Relaxed structures: TaNb3N4

Hydrostatic pressure was applied to TaNb3N4. The atoms and the lattice relaxed at each pressure.

TaNb3N4 (C2/m), unstable to distortion according to a learned potential, relaxed in r2SCAN (VASP):
{"group": "C2/m", "cell": {"a": 10.321, "b": 3.096, "c": 5.478, "beta": 99.33}, "sites": [["N", "4i", 0.1202, 0, 0.3439], ["N", "4i", 0.1267, 0.5, 0.8908], ["Nb", "2d", 0, 0.5, 0.5], ["Nb", "4i", 0.2366, 0, 0.718], ["Ta", "2a", 0, 0, 0]]}

TaNb3N4 (C2/m), at 2.5 GPa, relaxed in r2SCAN (VASP):
{"group": "C2/m", "cell": {"a": 10.298, "b": 3.089, "c": 5.461, "beta": 99.35}, "sites": [["N", "4i", 0.1203, 0, 0.3443], ["N", "4i", 0.1269, 0.5, 0.8911], ["Nb", "2d", 0, 0.5, 0.5], ["Nb", "4i", 0.2367, 0, 0.7183], ["Ta", "2a", 0, 0, 0]]}

TaNb3N4 (C2/m), at 2.5 GPa, relaxed in PBEsol (VASP):
{"group": "C2/m", "cell": {"a": 10.242, "b": 3.078, "c": 5.381, "beta": 99.72}, "sites": [["N", "4i", 0.1216, 0, 0.3563], ["N", "4i", 0.1267, 0.5, 0.8876], ["Nb", "2d", 0, 0.5, 0.5], ["Nb", "4i", 0.2407, 0, 0.7284], ["Ta", "2a", 0, 0, 0]]}

TaNb3N4 (C2/m), at 5 GPa, relaxed in r2SCAN (VASP):
{"group": "C2/m", "cell": {"a": 10.274, "b": 3.082, "c": 5.445, "beta": 99.38}, "sites": [["N", "4i", 0.1203, 0, 0.3448], ["N", "4i", 0.127, 0.5, 0.8912], ["Nb", "2d", 0, 0.5, 0.5], ["Nb", "4i", 0.2369, 0, 0.7188], ["Ta", "2a", 0, 0, 0]]}

TaNb3N4 (C2/m), at 5 GPa, relaxed in PBEsol (VASP):
{"group": "C2/m", "cell": {"a": 10.216, "b": 3.071, "c": 5.369, "beta": 99.76}, "sites": [["N", "4i", 0.1217, 0, 0.3567], ["N", "4i", 0.1267, 0.5, 0.8876], ["Nb", "2d", 0, 0.5, 0.5], ["Nb", "4i", 0.2408, 0, 0.7289], ["Ta", "2a", 0, 0, 0]]}

TaNb3N4 (C2/m), at 10 GPa, relaxed in r2SCAN (VASP):
{"group": "C2/m", "cell": {"a": 10.227, "b": 3.069, "c": 5.415, "beta": 99.43}, "sites": [["N", "4i", 0.1205, 0, 0.3457], ["N", "4i", 0.1273, 0.5, 0.8915], ["Nb", "2d", 0, 0.5, 0.5], ["Nb", "4i", 0.2372, 0, 0.7197], ["Ta", "2a", 0, 0, 0]]}

TaNb3N4 (C2/m), at 10 GPa, relaxed in PBEsol (VASP):
{"group": "C2/m", "cell": {"a": 10.169, "b": 3.058, "c": 5.343, "beta": 99.81}, "sites": [["N", "4i", 0.1218, 0, 0.3578], ["N", "4i", 0.1267, 0.5, 0.8873], ["Nb", "2d", 0, 0.5, 0.5], ["Nb", "4i", 0.2413, 0, 0.7302], ["Ta", "2a", 0, 0, 0]]}
